Relaxed structures: ScTaO4

One point defect at a time was put into ScTaO4: O vacancy (site 3 of 4); Ta-on-Sc antisite. The perfect cell has 24 atoms. Its lattice was held, and the atoms relaxed.

A neutral O vacancy (site 3 of 4) in ScTaO4 (Pc), 24-atom cell, relaxed in PBEsol (VASP):
23
Lattice="4.1662 0 5.0874 -5.0114 5.0737 -0.0163 -5.0114 -5.0737 -0.0163" pbc="T T T"
O -2.278 0.025 0.089
O -7.324 0.054 0.07
O -5.414 -2.063 0.824
O -5.477 3.136 0.901
Ta -3.777 -1.061 1.043
Ta -3.782 4.031 1.066
Sc -6.633 1.508 1.453
Sc -1.613 1.476 1.474
O -4.897 0.407 1.706
O -3.25 -2.491 2.38
O -3.233 2.57 2.384
O -7.838 -0.048 2.574
O -2.738 -0.046 2.619
O -0.87 -3.076 3.395
O -0.867 1.996 3.364
Ta -4.216 1.06 3.584
Ta 0.789 1.068 3.616
Sc -2.046 -1.498 4.008
Sc -2.056 3.586 4.006
O -0.283 -0.432 4.229
O -5.325 -0.405 4.286
O 1.364 -2.583 4.933
O 1.354 2.496 4.938

A neutral Ta-on-Sc antisite in ScTaO4 (Pc), 24-atom cell, relaxed in PBEsol (VASP):
24
Lattice="4.1662 0 5.0874 -5.0114 5.0737 -0.0163 -5.0114 -5.0737 -0.0163" pbc="T T T"
O -7.239 -0.001 0.016
O -2.368 0.042 0.085
O -5.493 -2.043 0.739
O -5.453 3.046 0.847
Ta -3.775 -1.063 1.025
Ta -3.789 4.027 1.074
Sc -6.615 1.476 1.424
Sc -1.634 1.485 1.502
O -4.877 0.396 1.738
O 0.122 0.444 1.753
O -3.241 -2.473 2.435
O -3.238 2.567 2.403
O -2.681 -0.122 2.637
O -7.706 -0.03 2.58
O -0.823 -2.949 3.351
O -0.835 2.083 3.365
Ta -4.203 1.064 3.575
Ta 0.814 1.052 3.583
Ta -2.099 -1.588 4.016
Sc -2.031 3.581 4.023
O -0.352 -0.462 4.239
O -5.333 -0.352 4.31
O 1.276 2.575 4.947
O 1.297 -2.607 4.989
